Pb3GeS3Se (R3m)

Pb3GeS3Se was modelled from Pb3SnS3Se (R3m; itself made from Pb4S3Se by substitution) by replacing Sn by Ge.

VASP relaxed the cell in r2SCAN, with PBE PAW potentials (S, Ge_d, Se, Pb_d), a 500 eV cutoff, Gaussian smearing of 0.02 eV. That geometry also served for the hybrid HSE06 (VASP). A copy was also relaxed with PBEsol (VASP) and the machine-learned potential PET-OMAD-S.

Computing times, on virtual CPUs of a shared Intel Xeon server
Method | k-points | One run
r2SCAN (VASP) | 6×6×6 | 4.5 min on 4 CPUs
PBEsol (VASP) | 6×6×6 | 2.4 min on 1 CPU
HSE06 (VASP) | 4×4×4 | 13 min on 16 CPUs
PET-OMAD-S | n/a | under 1 s on 1 CPU
One run is the wall time to compute the 8-atom cell from scratch, at fixed geometry with those k-points, plus any analysis of its bands, orbitals and charges, which differs between methods.

A machine-learned potential finds that this structure, once disturbed, distorts and gains at least 13 meV per atom. Spin-orbit coupling is left out of the properties listed below, though the crystal holds Pb. The formation energy's elemental references include the S8 molecule.

Trigonal, R3m (No. 160, hexagonal axes), with a = 4.146 Å, c = 41.319 Å
S 3a (0, 0, 0.7554), 3a (0, 0, 0.4921), 3a (0, 0, 0.2447)
Se 3a (0, 0, 0.0004)
Ge 3a (0, 0, 0.1275)
Pb 3a (0, 0, 0.8722), 3a (0, 0, 0.6246), 3a (0, 0, 0.3831)

Ge has 6 S at 2.72 to 2.88 Å.

At 0 K, PET-OMAD-S finds it unstable, with imaginary vibration at the zone centre (down to 62i cm⁻¹).

Property | Method and value
Band gap (eV) | r2SCAN gives 0.60, HSE06 gives 0.79, PBEsol gives 0.08
Formation energy (eV/atom) | r2SCAN gives −0.513, PBEsol gives −0.451, PET-OMAD-S gives −0.452
Volume per atom (Å³) | r2SCAN gives 25.63, PBEsol gives 24.55, PET-OMAD-S gives 24.53
Harmonic-mean electron mass (m_e) | r2SCAN gives 0.185
Harmonic-mean hole mass (m_e) | r2SCAN gives 0.15

In r2SCAN the gap is direct; the valence edge is mainly S p and Pb s.